Computed properties of NaGe2H3O5 (P1)

NaGe2H3O5 was modelled from LiC2H3O5 (P1) by replacing C by Ge, then replacing Li by Na.

The geometry is from r2SCAN (our DFT code, 500 eV cutoff). Values from the hybrid HSE06 (our DFT code) and PBEsol (our DFT code) follow a separate relaxation.

Computing times, on virtual CPUs of a shared Intel Xeon server
Method | k-points | One run
r2SCAN (our DFT code) | 9×4×4 | 4.8 min on 1 CPU
PBEsol (our DFT code) | 9×4×4 | 3.1 min on 1 CPU
DD-RSH-CAM (VASP) | 5×2×2 | not given
HSE06 (our DFT code) | 6×3×3 | 4.9 min on 1 CPU
One run is the wall time to compute the 11-atom cell from scratch, at fixed geometry with those k-points, plus any analysis of its bands, orbitals and charges, which differs between methods. One run of DD-RSH-CAM (VASP) leaves out the run for its permittivity. Semilocal runs correct the energies, forces and stresses of HSE06 (our DFT code) for a coarse k-mesh, and a single run's time leaves them out.

A machine-learned potential finds that this structure, once disturbed, distorts and gains at least 11 meV per atom. The HSE06 k-mesh is coarse, which can put its gap about 0.05 eV off.

Band gap (eV): r2SCAN gives 2.33, HSE06 gives 3.37, PBEsol gives 1.79
Formation energy (eV/atom): r2SCAN gives −1.246, HSE06 gives −1.196, PBEsol gives −1.238
Volume per atom (Å³): r2SCAN gives 13.50, HSE06 gives 13.91, PBEsol gives 13.52
Mean static permittivity: r2SCAN gives 8.1, PBEsol gives 12.6

In r2SCAN the gap is direct; the valence edge is mainly O p. The hybrid DD-RSH-CAM in the program VASP disagrees on the band gap, giving 5.79 eV. PBEsol in the program VASP has no result, as its relaxation didn't settle in 14 steps. Local-orbital AM05 in the program SIESTA has no result, as its relaxation didn't settle in 14 steps.

At 0 K, r2SCAN finds no imaginary vibration at the zone centre, though PBEsol finds almost no stiffness against one strain.

The crystal is triclinic (P1). Its primitive cell in fractional coordinates:
a, b, c = 3.065, 6.136, 8.429 Å; α, β, γ = 88.53°, 69.64°, 90.87°
H 0.4484 0.3532 0.0522
H 0.7006 0.1696 0.107
H 0.6111 0.3278 0.3944
Na 0.1161 0.8245 0.9021
Ge 0.0107 0.9491 0.4978
Ge 0.2098 0.6556 0.2937
O 0.8106 0.8683 0.7004
O 0.43 0.6526 0.0819
O 0.4295 0.195 0.0759
O 0.632 0.4979 0.3715
O 0.5719 0.1021 0.4381